Relaxed structures: Al4C3

In Al4C3, one C atom in 27 (5-fold site) was replaced by Ge, Se or Br. All runs used one cell of 63 atoms, in which the atoms and the lattice relaxed.

Ge substituting for C (5-fold site) in Al4C3 (R-3m), 1 in 27, relaxed in r2SCAN:
63
Lattice="5.0468 -0.9707 -8.4165 5.0468 0.9707 8.4165 5.0468 -8.7407 0.0005" pbc="T T T"
C 10.094 -9.707 -8.408
C 8.389 -8.717 -5.487
C 6.726 -5.83 -5.505
C 5.047 -2.946 -5.519
Al 8.414 -6.771 -5.168
Al 6.743 -3.903 -5.156
Al 5.047 -0.969 -5.198
Al 8.212 -8.627 -3.379
Al 11.976 -8.627 -3.379
Al 5.047 -3.135 -3.369
Al 6.728 -5.831 -3.292
Al 10.094 -5.83 -3.299
Al 8.41 -2.91 -3.296
C 8.389 -6.747 -2.951
C 11.798 -6.747 -2.951
C 6.759 -3.93 -2.958
C 10.094 -3.885 -2.951
C 8.467 -0.977 -2.949
Ge 5.047 -0.967 -2.773
Al 5.047 -6.797 -1.005
Al 8.412 -6.823 -1.023
Al 11.775 -6.823 -1.023
Al 3.387 -3.879 -1.024
Al 6.707 -3.879 -1.024
Al 10.094 -3.889 -1.027
Al 1.704 -0.955 -1.018
Al 8.39 -0.955 -1.018
Al 5.047 -0.969 -0.591
C 3.368 -5.824 -0.009
C 6.726 -5.824 -0.009
C 10.094 -5.829 -0.02
C 8.405 -2.918 -0.019
C 8.377 -8.72 0.12
C 11.811 -8.72 0.12
C 5.047 -2.96 0.119
Al 6.744 -7.757 1.011
Al 13.443 -7.757 1.011
Al 10.094 -7.661 1.05
Al 8.402 -4.866 0.978
Al 11.785 -4.866 0.978
Al 5.047 -4.85 1.02
Al 3.284 -2.002 1.049
Al 6.809 -2.002 1.049
Al 10.094 -1.946 0.972
C 6.752 -7.746 2.929
C 8.414 -4.86 2.911
C 10.094 -7.754 2.955
C 5.047 -4.854 2.95
C 3.363 -1.953 2.959
C 6.73 -1.953 2.959
Al 6.726 -5.8 3.248
Al 3.381 -0.013 3.225
Al 6.713 -0.013 3.225
Al 10.094 -5.814 3.288
Al 5.047 -2.918 3.285
Al 8.398 -2.932 3.26
Al 10.094 -7.768 5.111
Al 8.413 -4.861 5.125
Al 6.731 -1.939 5.12
C 10.094 -5.825 5.467
C 8.381 -2.959 5.459
C 6.674 -0.006 5.467
C 6.736 -1.947 8.397

Ge substituting for C (5-fold site) in Al4C3 (R-3m), 1 in 27, relaxed in PBEsol:
63
Lattice="5.0478 -0.9698 -8.4258 5.0478 0.9698 8.4258 5.0478 -8.7413 0.0015" pbc="T T T"
C 10.096 -9.705 -8.415
C 8.392 -8.717 -5.488
C 6.727 -5.83 -5.51
C 5.048 -2.943 -5.523
Al 8.416 -6.769 -5.177
Al 6.744 -3.903 -5.165
Al 5.048 -0.968 -5.212
Al 8.207 -8.624 -3.381
Al 11.985 -8.624 -3.381
Al 5.048 -3.136 -3.371
Al 6.728 -5.831 -3.289
Al 10.096 -5.83 -3.297
Al 8.412 -2.909 -3.295
C 8.391 -6.745 -2.957
C 11.8 -6.745 -2.957
C 6.762 -3.928 -2.964
C 10.096 -3.885 -2.957
C 8.469 -0.979 -2.954
Ge 5.048 -0.96 -2.768
Al 5.048 -6.798 -1.006
Al 8.415 -6.831 -1.025
Al 11.776 -6.831 -1.025
Al 3.393 -3.876 -1.026
Al 6.703 -3.876 -1.026
Al 10.096 -3.89 -1.029
Al 1.71 -0.953 -1.02
Al 8.385 -0.953 -1.02
Al 5.048 -0.972 -0.579
C 3.369 -5.825 -0.01
C 6.726 -5.825 -0.01
C 10.096 -5.83 -0.023
C 8.407 -2.919 -0.022
C 8.378 -8.721 0.127
C 11.814 -8.721 0.127
C 5.048 -2.963 0.123
Al 6.741 -7.755 1.014
Al 13.45 -7.755 1.014
Al 5.048 -4.855 1.022
Al 8.403 -4.869 0.977
Al 11.789 -4.869 0.977
Al 10.096 -1.945 0.971
Al 10.096 -7.655 1.053
Al 3.279 -2.007 1.051
Al 6.817 -2.007 1.051
C 6.752 -7.747 2.938
C 8.417 -4.861 2.916
C 10.096 -7.755 2.963
C 5.048 -4.855 2.957
C 3.364 -1.954 2.965
C 6.732 -1.954 2.965
Al 6.728 -5.799 3.249
Al 3.381 -0.014 3.219
Al 6.715 -0.014 3.219
Al 10.096 -5.814 3.289
Al 5.048 -2.919 3.282
Al 8.4 -2.933 3.261
Al 10.096 -7.769 5.121
Al 8.415 -4.861 5.137
Al 6.731 -1.939 5.131
C 10.096 -5.826 5.472
C 8.381 -2.958 5.462
C 6.674 -0.009 5.472
C 6.737 -1.949 8.404

Ge substituting for C (5-fold site) in Al4C3 (R-3m), 1 in 27, relaxed in HSE06:
63
Lattice="5.0392 -0.9687 -8.4119 5.0392 0.9687 8.4119 5.0392 -8.7273 0.0011" pbc="T T T"
C 10.078 -9.691 -8.402
C 8.376 -8.703 -5.484
C 6.716 -5.821 -5.504
C 5.039 -2.941 -5.517
Al 8.401 -6.759 -5.167
Al 6.733 -3.897 -5.154
Al 5.039 -0.967 -5.201
Al 8.194 -8.611 -3.378
Al 11.963 -8.611 -3.378
Al 5.039 -3.133 -3.367
Al 6.717 -5.822 -3.286
Al 10.078 -5.821 -3.295
Al 8.397 -2.905 -3.292
C 6.749 -3.923 -2.955
C 8.376 -6.735 -2.949
C 11.781 -6.735 -2.949
C 10.078 -3.879 -2.949
C 8.454 -0.976 -2.946
Ge 5.039 -0.962 -2.767
Al 5.039 -6.787 -1.004
Al 8.4 -6.816 -1.023
Al 11.756 -6.816 -1.023
Al 3.384 -3.871 -1.023
Al 6.695 -3.871 -1.023
Al 10.078 -3.884 -1.027
Al 1.704 -0.953 -1.017
Al 8.374 -0.953 -1.017
Al 5.039 -0.969 -0.583
C 3.363 -5.815 -0.009
C 6.716 -5.815 -0.009
C 10.078 -5.82 -0.021
C 8.392 -2.914 -0.02
C 8.364 -8.707 0.123
C 11.793 -8.707 0.123
C 5.039 -2.957 0.121
Al 6.733 -7.744 1.011
Al 13.424 -7.744 1.011
Al 8.389 -4.86 0.976
Al 11.768 -4.86 0.976
Al 5.039 -4.844 1.02
Al 3.277 -2.002 1.049
Al 6.802 -2.002 1.049
Al 10.078 -1.943 0.97
Al 10.078 -7.646 1.05
C 6.741 -7.734 2.928
C 8.402 -4.853 2.908
C 5.039 -4.847 2.948
C 10.078 -7.742 2.954
C 3.358 -1.95 2.956
C 6.72 -1.95 2.956
Al 6.716 -5.79 3.245
Al 3.376 -0.014 3.219
Al 6.703 -0.014 3.219
Al 10.078 -5.804 3.286
Al 5.039 -2.914 3.281
Al 8.385 -2.928 3.258
Al 10.078 -7.757 5.11
Al 8.4 -4.853 5.126
Al 6.721 -1.936 5.12
C 10.078 -5.816 5.466
C 8.368 -2.955 5.457
C 6.663 -0.007 5.466
C 6.726 -1.945 8.392

Se substituting for C (5-fold site) in Al4C3 (R-3m), 1 in 27, relaxed in r2SCAN:
63
Lattice="5.0538 -0.9709 -8.3686 5.0538 0.9709 8.3686 5.0538 -8.75 0.0014" pbc="T T T"
C 8.417 -6.799 -8.362
C 5.054 -0.967 -8.262
C 6.733 -5.837 -5.457
Al 5.054 -0.97 -5.482
C 8.403 -8.735 -5.443
C 5.054 -2.943 -5.448
Al 8.431 -6.76 -5.166
Al 6.772 -3.911 -5.138
Al 8.162 -8.607 -3.396
Al 12.053 -8.607 -3.396
Al 5.054 -3.198 -3.38
Al 6.741 -5.836 -3.262
Al 10.108 -5.827 -3.285
Al 8.429 -2.912 -3.266
C 8.421 -6.772 -2.928
C 11.795 -6.772 -2.928
C 6.766 -3.91 -2.922
C 10.108 -3.889 -2.933
C 8.458 -0.983 -2.898
Se 5.054 -0.962 -2.75
Al 5.054 -6.776 -0.962
Al 8.432 -6.803 -0.987
Al 11.783 -6.803 -0.987
Al 3.393 -3.906 -0.977
Al 6.714 -3.906 -0.977
Al 10.108 -3.909 -1
Al 1.701 -0.961 -0.95
Al 8.407 -0.961 -0.95
Al 5.054 -0.958 -0.481
C 6.744 -5.828 0.006
C 10.108 -5.821 -0.029
C 8.429 -2.932 0.002
C 11.786 -2.932 0.002
C 8.406 -8.727 0.085
C 11.809 -8.727 0.085
C 5.054 -2.943 0.08
Al 6.811 -7.724 0.969
Al 13.405 -7.724 0.969
Al 10.108 -7.628 1.029
Al 8.427 -4.88 0.968
Al 11.788 -4.88 0.968
Al 5.054 -4.841 0.978
Al 3.291 -2.038 1.021
Al 6.817 -2.038 1.021
Al 10.108 -2.023 0.959
C 6.759 -7.764 2.926
C 10.108 -7.762 2.944
C 5.054 -4.852 2.915
C 8.429 -4.866 2.911
C 3.37 -1.96 2.937
C 6.737 -1.96 2.937
Al 6.73 -5.789 3.202
Al 8.39 -2.94 3.231
Al 3.402 -0.031 3.166
Al 6.706 -0.031 3.166
Al 10.108 -5.822 3.288
Al 5.054 -2.919 3.263
Al 10.108 -7.784 5.1
Al 8.42 -4.865 5.107
Al 6.733 -1.941 5.103
C 8.396 -2.939 5.447
C 10.108 -5.834 5.455
C 6.704 -0.012 5.471

Se substituting for C (5-fold site) in Al4C3 (R-3m), 1 in 27, relaxed in PBEsol:
63
Lattice="5.0504 -0.9698 -8.3876 5.0504 0.9698 8.3876 5.0504 -8.7485 0.0023" pbc="T T T"
C 8.413 -6.797 -8.383
C 5.05 -0.967 -8.279
C 8.397 -8.732 -5.451
C 6.727 -5.836 -5.467
C 5.05 -2.943 -5.455
Al 5.05 -0.972 -5.478
Al 8.426 -6.758 -5.186
Al 6.766 -3.911 -5.151
Al 8.149 -8.602 -3.401
Al 12.053 -8.602 -3.401
Al 5.05 -3.2 -3.379
Al 6.737 -5.835 -3.261
Al 10.101 -5.824 -3.289
Al 8.425 -2.91 -3.271
C 8.417 -6.767 -2.937
C 11.784 -6.767 -2.937
C 6.766 -3.909 -2.929
C 10.101 -3.888 -2.945
C 8.454 -0.986 -2.903
Se 5.05 -0.957 -2.758
Al 5.05 -6.795 -0.967
Al 8.423 -6.805 -0.993
Al 11.779 -6.805 -0.993
Al 3.379 -3.9 -0.982
Al 6.722 -3.9 -0.982
Al 10.101 -3.904 -1.008
Al 1.693 -0.959 -0.953
Al 8.408 -0.959 -0.953
Al 5.05 -0.961 -0.484
C 6.739 -5.827 0.004
C 10.101 -5.819 -0.025
C 8.425 -2.931 -0.003
C 11.777 -2.931 -0.003
C 8.402 -8.725 0.096
C 11.8 -8.725 0.096
C 5.05 -2.944 0.074
Al 6.793 -7.725 0.976
Al 13.409 -7.725 0.976
Al 10.101 -7.625 1.034
Al 8.425 -4.87 0.972
Al 11.777 -4.87 0.972
Al 5.05 -4.845 0.983
Al 3.281 -2.04 1.027
Al 6.82 -2.04 1.027
Al 10.101 -2.021 0.965
C 6.754 -7.762 2.937
C 5.05 -4.85 2.924
C 8.424 -4.866 2.921
C 3.368 -1.96 2.947
C 6.732 -1.96 2.947
C 10.101 -7.759 2.956
Al 6.726 -5.788 3.202
Al 8.385 -2.941 3.236
Al 3.399 -0.031 3.157
Al 6.702 -0.031 3.157
Al 10.101 -5.82 3.292
Al 5.05 -2.919 3.262
Al 10.101 -7.785 5.112
Al 8.415 -4.865 5.127
Al 6.726 -1.94 5.117
C 10.101 -5.836 5.466
C 8.386 -2.939 5.458
C 6.697 -0.016 5.484

Se substituting for C (5-fold site) in Al4C3 (R-3m), 1 in 27, relaxed in HSE06:
63
Lattice="5.0384 -0.9671 -8.3766 5.0384 0.9671 8.3766 5.0384 -8.735 0.0036" pbc="T T T"
C 5.038 -0.965 -8.266
C 6.712 -5.826 -5.461
C 5.038 -2.937 -5.45
Al 5.038 -0.97 -5.482
C 8.378 -8.718 -5.445
Al 8.406 -6.747 -5.174
Al 6.751 -3.904 -5.142
Al 8.132 -8.589 -3.398
Al 12.022 -8.589 -3.398
Al 5.038 -3.193 -3.38
Al 6.721 -5.825 -3.259
Al 10.077 -5.815 -3.285
Al 8.404 -2.905 -3.267
C 8.396 -6.759 -2.929
C 11.757 -6.759 -2.929
C 6.747 -3.902 -2.922
C 10.077 -3.882 -2.937
C 8.432 -0.982 -2.898
Se 5.038 -0.958 -2.753
Al 5.038 -6.777 -0.965
Al 8.403 -6.791 -0.991
Al 11.751 -6.791 -0.991
Al 3.374 -3.893 -0.98
Al 6.703 -3.893 -0.98
Al 10.077 -3.898 -1.004
Al 1.691 -0.96 -0.952
Al 8.386 -0.96 -0.952
Al 5.038 -0.96 -0.488
C 6.724 -5.818 0.006
C 10.077 -5.811 -0.026
C 13.43 -5.818 0.006
C 8.404 -2.926 0.001
C 11.75 -2.926 0.001
C 8.383 -8.712 0.093
C 11.771 -8.712 0.093
C 5.038 -2.937 0.079
Al 6.78 -7.712 0.976
Al 13.374 -7.712 0.976
Al 10.077 -7.617 1.034
Al 8.406 -4.863 0.973
Al 11.748 -4.863 0.973
Al 5.038 -4.836 0.983
Al 3.279 -2.038 1.026
Al 6.798 -2.038 1.026
Al 10.077 -2.024 0.963
C 6.738 -7.751 2.932
C 10.077 -7.748 2.949
C 8.404 -4.859 2.916
C 5.038 -4.844 2.918
C 3.36 -1.957 2.94
C 6.717 -1.957 2.94
Al 6.71 -5.78 3.203
Al 8.364 -2.937 3.235
Al 3.391 -0.033 3.16
Al 6.686 -0.033 3.16
Al 10.077 -5.813 3.292
Al 5.038 -2.915 3.264
Al 10.077 -7.774 5.107
Al 8.394 -4.857 5.118
Al 6.711 -1.937 5.109
C 10.077 -5.827 5.462
C 8.368 -2.935 5.454
C 6.683 -0.015 5.478

Br substituting for C (5-fold site) in Al4C3 (R-3m), 1 in 27, relaxed in r2SCAN:
63
Lattice="5.0489 -0.9651 -8.362 5.0489 0.9651 8.362 5.0489 -8.7878 0.0117" pbc="T T T"
C 5.049 -0.964 -8.13
Al 5.049 -0.971 -5.662
C 8.394 -8.767 -5.424
C 6.725 -5.856 -5.44
C 5.049 -2.945 -5.42
Al 8.429 -6.776 -5.17
Al 6.772 -3.927 -5.133
Al 8.068 -8.61 -3.424
Al 12.127 -8.61 -3.424
Al 5.049 -3.258 -3.396
Al 6.736 -5.855 -3.255
Al 10.098 -5.845 -3.278
Al 8.424 -2.901 -3.258
C 8.42 -6.805 -2.924
C 11.776 -6.805 -2.924
C 6.762 -3.914 -2.912
C 10.098 -3.902 -2.933
C 8.444 -0.988 -2.842
Br 5.049 -0.946 -2.698
Al 8.413 -6.82 -0.979
Al 11.782 -6.82 -0.979
Al 3.396 -3.936 -0.966
Al 6.702 -3.936 -0.966
Al 10.098 -3.922 -0.995
Al 5.049 -6.79 -0.944
Al 1.722 -0.963 -0.893
Al 8.376 -0.963 -0.893
Al 5.049 -0.961 -0.356
C 3.361 -5.848 0.007
C 6.737 -5.848 0.007
C 10.098 -5.827 -0.034
C 8.429 -2.956 0.014
C 11.767 -2.956 0.014
C 8.411 -8.728 0.104
C 11.785 -8.728 0.104
C 5.049 -2.96 0.059
Al 6.826 -7.719 0.964
Al 13.369 -7.719 0.964
Al 10.098 -7.617 1.028
Al 8.409 -4.892 0.971
Al 11.787 -4.892 0.971
Al 5.049 -4.844 0.972
Al 3.302 -2.155 1.028
Al 6.796 -2.155 1.028
Al 10.098 -2.077 0.963
C 6.752 -7.802 2.938
C 5.049 -4.871 2.913
C 8.421 -4.891 2.922
C 3.37 -1.979 2.939
C 6.728 -1.979 2.939
C 10.098 -7.797 2.952
Al 3.404 -0.048 3.054
Al 6.693 -0.048 3.054
Al 6.718 -5.811 3.192
Al 8.375 -2.962 3.229
Al 10.098 -5.855 3.301
Al 5.049 -2.941 3.285
Al 10.098 -7.843 5.106
Al 8.411 -4.89 5.107
Al 6.723 -1.936 5.104
C 10.098 -5.874 5.463
C 8.385 -2.949 5.45
C 6.703 -0.023 5.52

Br substituting for C (5-fold site) in Al4C3 (R-3m), 1 in 27, relaxed in PBEsol:
63
Lattice="5.0492 -0.9653 -8.3794 5.0492 0.9653 8.3794 5.0492 -8.7806 0.0107" pbc="T T T"
C 5.049 -0.963 -8.156
Al 5.049 -0.973 -5.655
C 8.396 -8.76 -5.432
C 6.724 -5.855 -5.449
C 5.049 -2.946 -5.426
Al 8.429 -6.771 -5.191
Al 6.772 -3.926 -5.147
Al 8.058 -8.6 -3.43
Al 12.139 -8.6 -3.43
Al 5.049 -3.259 -3.394
Al 6.736 -5.851 -3.252
Al 10.098 -5.839 -3.285
Al 8.427 -2.898 -3.265
C 8.423 -6.798 -2.93
C 11.773 -6.798 -2.93
C 6.768 -3.91 -2.92
C 10.098 -3.899 -2.946
C 8.449 -0.99 -2.844
Br 5.049 -0.938 -2.716
Al 8.419 -6.817 -0.983
Al 11.778 -6.817 -0.983
Al 3.381 -3.929 -0.972
Al 6.717 -3.929 -0.972
Al 10.098 -3.921 -1.005
Al 5.049 -6.802 -0.948
Al 1.704 -0.959 -0.894
Al 8.394 -0.959 -0.894
Al 5.049 -0.957 -0.373
C 3.362 -5.84 0.006
C 6.736 -5.84 0.006
C 10.098 -5.824 -0.037
C 8.428 -2.955 0.009
C 11.769 -2.955 0.009
C 8.411 -8.738 0.118
C 11.786 -8.738 0.118
C 5.049 -2.953 0.057
Al 6.822 -7.71 0.971
Al 13.374 -7.71 0.971
Al 10.098 -7.601 1.035
Al 8.42 -4.892 0.975
Al 11.777 -4.892 0.975
Al 5.049 -4.847 0.972
Al 3.288 -2.13 1.028
Al 6.81 -2.13 1.028
Al 10.098 -2.084 0.972
C 6.752 -7.795 2.947
C 5.049 -4.866 2.917
C 8.424 -4.889 2.931
C 3.37 -1.976 2.946
C 6.728 -1.976 2.946
C 10.098 -7.79 2.961
Al 3.403 -0.046 3.045
Al 6.695 -0.046 3.045
Al 6.719 -5.806 3.188
Al 8.376 -2.961 3.232
Al 10.098 -5.849 3.308
Al 5.049 -2.937 3.278
Al 10.098 -7.839 5.115
Al 8.411 -4.886 5.127
Al 6.72 -1.933 5.114
C 10.098 -5.871 5.473
C 8.379 -2.945 5.46
C 6.699 -0.025 5.535

Br substituting for C (5-fold site) in Al4C3 (R-3m), 1 in 27, relaxed in HSE06:
63
Lattice="5.0406 -0.9645 -8.3671 5.0406 0.9645 8.3671 5.0406 -8.7561 0.0087" pbc="T T T"
C 5.041 -0.962 -8.158
Al 5.041 -0.971 -5.645
C 8.381 -8.737 -5.429
C 6.713 -5.838 -5.445
C 5.041 -2.939 -5.423
Al 8.414 -6.752 -5.183
Al 6.762 -3.915 -5.139
Al 8.052 -8.577 -3.429
Al 12.111 -8.577 -3.429
Al 5.041 -3.255 -3.397
Al 6.726 -5.835 -3.25
Al 10.081 -5.825 -3.282
Al 8.412 -2.895 -3.262
C 8.408 -6.782 -2.923
C 11.755 -6.782 -2.923
C 6.753 -3.9 -2.913
C 10.081 -3.89 -2.937
C 8.431 -0.986 -2.848
Br 5.041 -0.943 -2.709
Al 8.405 -6.799 -0.981
Al 11.758 -6.799 -0.981
Al 3.38 -3.914 -0.969
Al 6.701 -3.914 -0.969
Al 10.081 -3.909 -1.001
Al 5.041 -6.779 -0.948
Al 1.703 -0.96 -0.901
Al 8.378 -0.96 -0.901
Al 5.041 -0.957 -0.379
C 3.355 -5.825 0.008
C 6.727 -5.825 0.008
C 10.081 -5.813 -0.03
C 8.412 -2.943 0.011
C 11.751 -2.943 0.011
C 8.396 -8.718 0.11
C 11.767 -8.718 0.11
C 5.041 -2.944 0.059
Al 6.81 -7.695 0.966
Al 13.353 -7.695 0.966
Al 10.081 -7.594 1.032
Al 8.409 -4.876 0.972
Al 11.754 -4.876 0.972
Al 5.041 -4.834 0.971
Al 3.286 -2.112 1.026
Al 6.795 -2.112 1.026
Al 10.081 -2.077 0.967
C 6.741 -7.773 2.939
C 5.041 -4.852 2.91
C 8.408 -4.873 2.922
C 3.364 -1.97 2.938
C 6.717 -1.97 2.938
C 10.081 -7.767 2.953
Al 3.399 -0.046 3.061
Al 6.682 -0.046 3.061
Al 6.708 -5.787 3.184
Al 8.36 -2.95 3.228
Al 10.081 -5.83 3.302
Al 5.041 -2.927 3.274
Al 10.081 -7.813 5.106
Al 8.396 -4.871 5.117
Al 6.71 -1.93 5.105
C 10.081 -5.851 5.466
C 8.369 -2.935 5.454
C 6.691 -0.021 5.519
